Trigonal Tl2Al2SO3 from first principles

Tl2Al2SO3 was built from CsAlO2 (Fd-3m) by replacing 25% of the O by S in an ordered pattern, then replacing Cs by Tl.

The geometry is from PBE (GPAW, 800 eV cutoff) under symmetry constraints. Single-point runs followed with the hybrid PBE0@PBE (GPAW). Values from the machine-learned potential SevenNet-0 follow a separate relaxation.

Computing times, on virtual CPUs of a shared server
Method | k-points | One run
PBE (GPAW) | 6×6×6 | 3.7 min on 2 CPUs
r2SCAN (VASP) | 6×6×6 | not given
PBE0@PBE (GPAW) | 3×3×3 | 3.4 min on 2 CPUs
SevenNet-0 | n/a | under 1 s on 1 CPU
One run is the wall time to compute the 8-atom cell from scratch, at fixed geometry with those k-points, plus any analysis of its bands, orbitals and charges, which differs between methods.

A machine-learned potential finds that this structure, once disturbed, distorts and gains at least 43 meV per atom. The PBE0@PBE k-mesh misses a band edge, which was reached by a step of 0.15 eV along the PBE bands. Spin-orbit coupling is left out of the properties listed below, though the crystal holds Tl. The formation energy's elemental references include the S8 molecule.

The crystal is trigonal (R-3m). Its primitive cell in fractional coordinates:
a, b, c = 5.754, 5.754, 6.558 Å; α, β, γ = 63.98°, 63.98°, 60°
S 0.625 0.625 0.125
O 0.625 0.125 0.625
O 0.625 0.625 0.625
O 0.125 0.625 0.625
Al 0.4864 0.4864 0.5408
Al 0.7636 0.7636 0.7092
Tl 0.2303 0.2303 0.3092
Tl 0.0197 0.0197 0.9408

At 0 K, SevenNet-0 finds it unstable, with imaginary vibration at the zone centre (down to 151i cm⁻¹).

Property | Method and value
Band gap (eV) | PBE gives 1.60, PBE0@PBE gives 3.18
Formation energy (eV/atom) | PBE gives −1.723, SevenNet-0 gives −1.832
Volume per atom (Å³) | PBE gives 20.26, SevenNet-0 gives 20.01
Bulk modulus (GPa) | SevenNet-0 gives 69
Harmonic-mean electron mass (m_e) | PBE gives 0.468
Harmonic-mean hole mass (m_e) | PBE gives 0.94

In PBE the gap is indirect; the valence edge is mainly S p; the conduction edge is mainly Tl p.